Relaxed structures: WSSe

In WSSe, one Se atom in 12 (site 2 of 4) was replaced by P or Cl. All runs used one cell of 36 atoms, in which the atoms and the lattice relaxed.

P substituting for Se (site 2 of 4) in WSSe (P3m1), 1 in 12, spin-polarized, relaxed in PBE+D3(BJ) (GPAW):
{"group": "P31m", "cell": {"a": 5.566, "c": 24.659}, "sites": [["P", "1a", 0, 0, 0.4322], ["S", "1a", 0, 0, 0.9365], ["S", "2b", "1/3", "2/3", 0.9365], ["S", "3c", 0, 0.666, 0.1891], ["S", "3c", 0, 0.6665, 0.6845], ["S", "3c", 0, 0.6689, 0.3152], ["Se", "1a", 0, 0, 0.0688], ["Se", "1a", 0, 0, 0.5667], ["Se", "2b", "1/3", "2/3", 0.0688], ["Se", "2b", "1/3", "2/3", 0.4278], ["Se", "2b", "1/3", "2/3", 0.5654], ["Se", "3c", 0, 0.6667, 0.8167], ["W", "1a", 0, 0, 0.2518], ["W", "1a", 0, 0, 0.7469], ["W", "2b", "1/3", "2/3", 0.2522], ["W", "2b", "1/3", "2/3", 0.7469], ["W", "3c", 0, 0.6667, 0.999], ["W", "3c", 0, 0.6714, 0.4963]]}

Cl substituting for Se (site 2 of 4) in WSSe (P3m1), 1 in 12, relaxed in PBE+D3(BJ) (GPAW):
{"group": "P31m", "cell": {"a": 5.544, "c": 24.858}, "sites": [["Cl", "1a", 0, 0, 0.4333], ["S", "1a", 0, 0, 0.9361], ["S", "2b", "1/3", "2/3", 0.9362], ["S", "3c", 0, 0.6666, 0.1867], ["S", "3c", 0, 0.6668, 0.6859], ["S", "3c", 0, 0.6671, 0.3124], ["Se", "1a", 0, 0, 0.0678], ["Se", "1a", 0, 0, 0.5677], ["Se", "2b", "1/3", "2/3", 0.0678], ["Se", "2b", "1/3", "2/3", 0.4284], ["Se", "2b", "1/3", "2/3", 0.5687], ["Se", "3c", 0, 0.6666, 0.8177], ["W", "1a", 0, 0, 0.2494], ["W", "1a", 0, 0, 0.7482], ["W", "2b", "1/3", "2/3", 0.2495], ["W", "2b", "1/3", "2/3", 0.7482], ["W", "3c", 0, 0.6618, 0.4989], ["W", "3c", 0, 0.6668, 0.9984]]}
